Relaxed structures: AgAu2Sn

In AgAu2Sn, every Sn atom was replaced by In or Bi. Each began in the structure of AgAu2Sn, and the atoms and the lattice relaxed within its symmetry.

AgAu2Sn (F-43m), unstable to distortion according to a learned potential, relaxed in PBEsol (GPAW):
{"group": "F-43m", "cell": {"a": 6.682}, "sites": [["Ag", "4c", 0.25, 0.25, 0.25], ["Au", "4b", 0, 0, 0.5], ["Au", "4d", 0.25, 0.25, 0.75], ["Sn", "4a", 0, 0, 0]]}

AgAu2Bi (F-43m), held on the lattice of AgAu2Sn, relaxed in PBEsol (GPAW):
{"group": "F-43m", "cell": {"a": 6.682}, "sites": [["Ag", "4c", 0.25, 0.25, 0.25], ["Au", "4b", 0, 0, 0.5], ["Au", "4d", 0.25, 0.25, 0.75], ["Bi", "4a", 0, 0, 0]]}
